Relaxed structures: YTaO4

Hydrostatic pressure was applied to YTaO4. The atoms and the lattice relaxed at each pressure.

YTaO4 (P-4m2), at 4 GPa, relaxed in PBE (ABINIT):
{"group": "P-4m2", "cell": {"a": 3.565, "c": 5.369}, "sites": [["O", "2g", 0, 0.5, 0.1776], ["O", "2g", 0, 0.5, 0.7318], ["Ta", "1a", 0, 0, 0], ["Y", "1c", 0.5, 0.5, 0.5]]}

YTaO4 (P-4m2), at 8 GPa, relaxed in PBE (ABINIT):
{"group": "P-4m2", "cell": {"a": 3.547, "c": 5.314}, "sites": [["O", "2g", 0, 0.5, 0.1826], ["O", "2g", 0, 0.5, 0.735], ["Ta", "1a", 0, 0, 0], ["Y", "1c", 0.5, 0.5, 0.5]]}

YTaO4 (P-4m2), at 12 GPa, relaxed in PBE (ABINIT):
{"group": "P-4m2", "cell": {"a": 3.53, "c": 5.266}, "sites": [["O", "2g", 0, 0.5, 0.1872], ["O", "2g", 0, 0.5, 0.7382], ["Ta", "1a", 0, 0, 0], ["Y", "1c", 0.5, 0.5, 0.5]]}

YTaO4 (P-4m2), at 16 GPa, relaxed in PBE (ABINIT):
{"group": "P-4m2", "cell": {"a": 3.514, "c": 5.223}, "sites": [["O", "2g", 0, 0.5, 0.1917], ["O", "2g", 0, 0.5, 0.7413], ["Ta", "1a", 0, 0, 0], ["Y", "1c", 0.5, 0.5, 0.5]]}
